Relaxed structures: NaNO2

Films of NaNO2 with (010) faces were cut to different thicknesses. Each has the bulk's composition, and bare surfaces. The in-plane lattice was held at the bulk's, and all atoms relaxed.

The (010) surface of NaNO2 (Imm2), 5.4 Å film, relaxed in r2SCAN (VASP):
8
Lattice="3.4565 0 0 0 5.4968 0 0 0 17.8343" pbc="T T F"
O 1.728 2.859 6.511
N 1.728 2.085 7.476
Na 1.728 4.967 7.752
O 1.728 2.671 8.635
O 0 5.42 9.2
Na 0 2.219 10.082
N 0 4.833 10.358
O 0 0.11 11.323

The (010) surface of NaNO2 (Imm2), 5.4 Å film, relaxed in PBEsol (GPAW):
8
Lattice="3.5583 0 0 0 5.5182 0 0 0 17.8343" pbc="T T F"
O 1.779 2.852 6.522
N 1.779 2.094 7.492
Na 1.779 5.002 7.763
O 1.779 2.683 8.642
O 0 5.442 9.192
Na 0 2.242 10.072
N 0 4.853 10.342
O 0 0.093 11.312

The (010) surface of NaNO2 (Imm2), 5.4 Å film, relaxed in LDA (CP2K):
8
Lattice="3.4101 0 0 0 5.3743 0 0 0 17.8343" pbc="T T F"
O 1.705 2.761 6.52
N 1.705 2.024 7.509
Na 1.705 4.871 7.76
O 1.705 2.645 8.641
O 0 5.333 9.193
Na 0 2.184 10.074
N 0 4.712 10.325
O 0 0.074 11.315

The (010) surface of NaNO2 (Imm2), 8.1 Å film, relaxed in r2SCAN (VASP):
12
Lattice="3.4565 0 0 0 5.4968 0 0 0 20.5444" pbc="T T F"
O 1.728 2.862 6.536
N 1.728 2.093 7.514
Na 1.728 4.978 7.702
O 1.728 2.677 8.662
O 0 5.484 9.212
Na 0 2.261 10.272
N 0 4.791 10.272
O 0 5.484 11.332
O 1.728 2.677 11.882
Na 1.728 4.978 12.842
N 1.728 2.093 13.031
O 1.728 2.862 14.008

The (010) surface of NaNO2 (Imm2), 8.1 Å film, relaxed in PBEsol (GPAW):
12
Lattice="3.5583 0 0 0 5.5182 0 0 0 20.5444" pbc="T T F"
O 1.779 2.857 6.538
N 1.779 2.102 7.519
Na 1.779 5.007 7.708
O 1.779 2.685 8.66
O 0 5.505 9.215
Na 0 2.28 10.272
N 0 4.818 10.272
O 0 5.505 11.33
O 1.779 2.685 11.884
Na 1.779 5.007 12.836
N 1.779 2.102 13.026
O 1.779 2.857 14.006

The (010) surface of NaNO2 (Imm2), 8.1 Å film, relaxed in LDA (CP2K):
12
Lattice="3.4101 0 0 0 5.3743 0 0 0 20.5444" pbc="T T F"
O 1.705 2.751 6.566
N 1.705 2.021 7.567
Na 1.705 4.858 7.744
O 1.705 2.64 8.69
O 0 0.025 9.217
Na 0 2.232 10.272
N 0 4.706 10.272
O 0 0.025 11.327
O 1.705 2.64 11.854
Na 1.705 4.858 12.8
N 1.705 2.021 12.978
O 1.705 2.751 13.978

The (010) surface of NaNO2 (Imm2), 10.8 Å film, relaxed in r2SCAN (VASP):
16
Lattice="3.4565 0 0 0 5.4968 0 0 0 23.2545" pbc="T T F"
O 1.728 2.878 6.535
N 1.728 2.103 7.505
Na 1.728 4.992 7.721
O 1.728 2.68 8.659
O 0 5.482 9.223
Na 0 2.252 10.23
N 0 4.791 10.293
O 0 5.481 11.346
O 1.728 2.733 11.909
N 1.728 2.043 12.962
Na 1.728 5 13.025
O 1.728 2.733 14.032
O 0 5.429 14.596
Na 0 2.243 15.533
N 0 4.852 15.75
O 0 0.13 16.72

The (010) surface of NaNO2 (Imm2), 10.8 Å film, relaxed in PBEsol (GPAW):
16
Lattice="3.5583 0 0 0 5.5182 0 0 0 23.2545" pbc="T T F"
O 1.779 2.869 6.528
N 1.779 2.108 7.501
Na 1.779 5.015 7.725
O 1.779 2.686 8.649
O 0 5.5 9.216
Na 0 2.275 10.21
N 0 4.82 10.287
O 0 5.508 11.334
O 1.779 2.749 11.92
N 1.779 2.061 12.967
Na 1.779 5.034 13.045
O 1.779 2.741 14.039
O 0 5.445 14.606
Na 0 2.256 15.53
N 0 4.867 15.753
O 0 0.11 16.726

The (010) surface of NaNO2 (Imm2), 10.8 Å film, relaxed in LDA (CP2K):
16
Lattice="3.4101 0 0 0 5.3743 0 0 0 23.2545" pbc="T T F"
O 1.705 2.763 6.574
N 1.705 2.028 7.569
Na 1.705 4.873 7.755
O 1.705 2.641 8.697
O 0 0.007 9.244
Na 0 2.213 10.248
N 0 4.694 10.31
O 0 0.009 11.358
O 1.705 2.697 11.896
N 1.705 2.007 12.945
Na 1.705 4.9 13.006
O 1.705 2.695 14.01
O 0 5.328 14.558
Na 0 2.186 15.5
N 0 4.715 15.685
O 0 0.076 16.681

The (010) surface of NaNO2 (Imm2), 13.6 Å film, relaxed in r2SCAN (VASP):
20
Lattice="3.4565 0 0 0 5.4968 0 0 0 25.9646" pbc="T T F"
O 1.728 2.88 6.536
N 1.728 2.106 7.507
Na 1.728 4.99 7.722
O 1.728 2.685 8.661
O 0 5.489 9.217
Na 0 2.257 10.236
N 0 4.798 10.285
O 0 5.488 11.34
O 1.728 2.736 11.919
N 1.728 2.049 12.982
Na 1.728 4.994 12.982
O 1.728 2.736 14.046
O 0 5.488 14.625
Na 0 2.257 15.729
N 0 4.798 15.679
O 0 5.489 16.747
O 1.728 2.685 17.304
Na 1.728 4.99 18.242
N 1.728 2.106 18.457
O 1.728 2.88 19.428

The (010) surface of NaNO2 (Imm2), 13.6 Å film, relaxed in PBEsol (GPAW):
20
Lattice="3.5583 0 0 0 5.5182 0 0 0 25.9646" pbc="T T F"
O 1.779 2.868 6.532
N 1.779 2.11 7.508
Na 1.779 5.017 7.716
O 1.779 2.69 8.653
O 0 5.507 9.209
Na 0 2.281 10.228
N 0 4.823 10.276
O 0 5.509 11.327
O 1.779 2.744 11.922
N 1.779 2.064 12.982
Na 1.779 5.028 12.982
O 1.779 2.744 14.043
O 0 5.509 14.638
Na 0 2.281 15.736
N 0 4.823 15.689
O 0 5.507 16.755
O 1.779 2.69 17.312
Na 1.779 5.017 18.248
N 1.779 2.11 18.457
O 1.779 2.868 19.433
